Magnetic moments of VPtPd12Al12 (R-3)

The starting structure is that of PdAl (R-3), with the Al on one of its sites replaced by V, and the Pd on one of its sites replaced by Pt.

Method
VASP relaxed the atoms and the lattice in PBE, with PBE PAW potentials (Al, V_pv, Pd, Pt), a 520 eV cutoff, Gaussian smearing of 0.1 eV and 5×5×5 k-points along the computed cell's own vectors. The spins are collinear and spin–orbit coupling is left out, so no moment has an orbital part. An atom's moment is the part within a sphere round it, so the atoms' moments needn't add up to the cell's. In a test, such moments on V to Ni lay typically 0.2 to 0.4 μB from measured ordered moments.

Computing times, on virtual CPUs of a shared server
Method | k-points | Work | Runs | Total CPU time
PBE (VASP) | 5×5×5 | 1 cell of 26 atoms, relaxed | 2 | 76 min
A total includes any relaxation, mostly from another method's geometry, and further runs for band edges, spin states, other properties or references, whose cells and meshes can differ.

The PBE formation energy is against the pure elements, each relaxed by the same method, and has no fitted corrections. In a test on known compounds, such values lay typically 0.05 eV per atom from measured enthalpies, and over 0.18 in one case of ten. It doesn't show whether the crystal is stable against other compounds.

Structure
The crystal is trigonal, R-3 (No. 148, hexagonal axes), with a = 15.766 Å, c = 5.355 Å. These and the sites are of the conventional cell, and the computed one has 26 atoms.

Element | Site | Position | Spin moment in PBE (μB)
Al | 18f | 0.1776, 0.1096, 0.1747 | 0.00
Al | 18f | 0.4291, 0.0145, 0.1697 | 0.00
V | 3b | 0, 0, 1/2 | 1.85
Pd | 18f | 0.0691, 0.1825, 0.3309 | 0.01
Pd | 18f | 0.0964, 0.3454, 0.0012 | 0.00
Pt | 3a | 0, 0, 0 | 0.09

Results
Property | Method and value
Net spin moment of the 26-atom cell | PBE gives 2.18 μB
Formation energy | PBE gives −0.846 eV/atom
Volume | PBE gives 14.78 Å³ per atom

In PBE the state given has parallel spins, and no gap or one of under 0.1 eV. Its spins started with sizes of 2.5 μB on V. The crystal was relaxed from a start with parallel spins. No other order was tried, so the true one is left open. The relaxation kept the symmetry of the atoms and their starting spins. Any distortions of under 0.02 Å were then averaged out.